Relaxed structures: VNb3N4

Hydrostatic pressure was applied to VNb3N4. The atoms and the lattice relaxed at each pressure.

VNb3N4 (R-3m), unstable to distortion according to a learned potential, relaxed in PBEsol (VASP):
{"group": "R-3m", "cell": {"a": 3.048, "c": 29.829}, "sites": [["N", "6c", 0, 0, 0.1233], ["N", "6c", 0, 0, 0.3707], ["Nb", "3b", 0, 0, 0.5], ["Nb", "6c", 0, 0, 0.253], ["V", "3a", 0, 0, 0]]}

VNb3N4 (R-3m), at 5 GPa, relaxed in PBEsol (VASP):
{"group": "R-3m", "cell": {"a": 3.033, "c": 29.686}, "sites": [["N", "6c", 0, 0, 0.1233], ["N", "6c", 0, 0, 0.3706], ["Nb", "3b", 0, 0, 0.5], ["Nb", "6c", 0, 0, 0.253], ["V", "3a", 0, 0, 0]]}

VNb3N4 (R-3m), at 10 GPa, relaxed in PBEsol (VASP):
{"group": "R-3m", "cell": {"a": 3.019, "c": 29.553}, "sites": [["N", "6c", 0, 0, 0.1233], ["N", "6c", 0, 0, 0.3705], ["Nb", "3b", 0, 0, 0.5], ["Nb", "6c", 0, 0, 0.253], ["V", "3a", 0, 0, 0]]}

VNb3N4 (R-3m), at 15 GPa, relaxed in PBEsol (VASP):
{"group": "R-3m", "cell": {"a": 3.006, "c": 29.426}, "sites": [["N", "6c", 0, 0, 0.1233], ["N", "6c", 0, 0, 0.3704], ["Nb", "3b", 0, 0, 0.5], ["Nb", "6c", 0, 0, 0.2531], ["V", "3a", 0, 0, 0]]}
